Relaxed structures: BaSrZr2O6

In BaSrZr2O6, every Sr atom was replaced by Ca or Pb. Each began in the structure of BaSrZr2O6, and the atoms and the lattice relaxed within its symmetry.

BaSrZr2O6 (Amm2), unstable to distortion according to a learned potential, relaxed in PBE (GPAW):
{"group": "Amm2", "cell": {"a": 8.385, "b": 5.931, "c": 5.94}, "sites": [["Ba", "2b", 0.5, 0, 0.0022], ["O", "2a", 0, 0, 0.517], ["O", "2b", 0.5, 0, 0.5087], ["O", "8f", 0.2435, 0.2478, 0.7598], ["Sr", "2a", 0, 0, 0.9849], ["Zr", "4c", 0.2466, 0, 0.5028]]}

BaCaZr2O6 (Amm2), unstable to distortion according to a learned potential, relaxed in PBE (GPAW):
{"group": "Amm2", "cell": {"a": 8.327, "b": 5.885, "c": 6.0}, "sites": [["Ba", "2b", 0.5, 0, 0.9946], ["Ca", "2a", 0, 0, 0.921], ["O", "2a", 0, 0, 0.5357], ["O", "2b", 0.5, 0, 0.5137], ["O", "8f", 0.2412, 0.2389, 0.7744], ["Zr", "4c", 0.2456, 0, 0.4976]]}

BaPbZr2O6 (Amm2), relaxed in PBE (GPAW):
{"group": "Amm2", "cell": {"a": 8.395, "b": 5.938, "c": 6.015}, "sites": [["Ba", "2b", 0.5, 0, 0.9968], ["O", "2a", 0, 0, 0.5384], ["O", "2b", 0.5, 0, 0.5123], ["O", "8f", 0.2512, 0.2417, 0.7712], ["Pb", "2a", 0, 0, 0.9318], ["Zr", "4c", 0.2496, 0, 0.4968]]}

BaCaZr2O6 (Amm2), held on the lattice of BaSrZr2O6, relaxed in PBE (GPAW):
{"group": "Amm2", "cell": {"a": 8.385, "b": 5.931, "c": 5.94}, "sites": [["Ba", "2b", 0.5, 0, 0.9955], ["Ca", "2a", 0, 0, 0.9239], ["O", "2a", 0, 0, 0.5339], ["O", "2b", 0.5, 0, 0.5111], ["O", "8f", 0.2411, 0.2385, 0.7743], ["Zr", "4c", 0.2454, 0, 0.4981]]}
